Relaxed structures: NbO2

The crystal structure of NbO2 was changed from C2/m to anatase, fluorite or rutile. The composition was held, and the atoms and the lattice relaxed within each structure's symmetry.

NbO2 (C2/m), relaxed in r2SCAN (VASP):
{"group": "C2/m", "cell": {"a": 13.199, "b": 3.867, "c": 6.838, "beta": 111.55}, "sites": [["Nb", "4i", 0.0892, 0, 0.1564], ["Nb", "4i", 0.1931, 0, 0.7661], ["O", "4i", 0.064, 0, 0.8334], ["O", "4i", 0.1386, 0, 0.4866], ["O", "4i", 0.1389, 0.5, 0.1724], ["O", "4i", 0.2348, 0.5, 0.8454]]}

NbO2 (C2/m), relaxed in vdW-DF2 (SIESTA):
{"group": "C2/m", "cell": {"a": 13.534, "b": 3.93, "c": 7.03, "beta": 111.26}, "sites": [["Nb", "4i", 0.0896, 0, 0.1594], ["Nb", "4i", 0.1911, 0, 0.7631], ["O", "4i", 0.0642, 0, 0.8376], ["O", "4i", 0.136, 0, 0.4855], ["O", "4i", 0.1394, 0.5, 0.1777], ["O", "4i", 0.2341, 0.5, 0.8426]]}

NbO2 (I41/amd), unstable to distortion according to a learned potential, relaxed in vdW-DF2 (SIESTA):
{"group": "I4_1/amd", "origin": 2, "cell": {"a": 4.102, "c": 9.1}, "sites": [["Nb", "4a", 0, 0.25, 0.875], ["O", "8e", 0, 0.25, 0.1168]]}

NbO2 (Fm-3m), relaxed in r2SCAN (VASP):
{"group": "Fm-3m", "cell": {"a": 4.972}, "sites": [["Nb", "4a", 0, 0, 0], ["O", "8c", 0.25, 0.25, 0.25]]}

NbO2 (Fm-3m), relaxed in vdW-DF2 (SIESTA):
{"group": "Fm-3m", "cell": {"a": 5.105}, "sites": [["Nb", "4a", 0, 0, 0], ["O", "8c", 0.25, 0.25, 0.25]]}

NbO2 (P42/mnm), unstable to distortion according to a learned potential, relaxed in vdW-DF2 (SIESTA):
{"group": "P4_2/mnm", "cell": {"a": 5.01, "c": 3.016}, "sites": [["Nb", "2a", 0, 0, 0], ["O", "4f", 0.2088, 0.7912, 0.5]]}
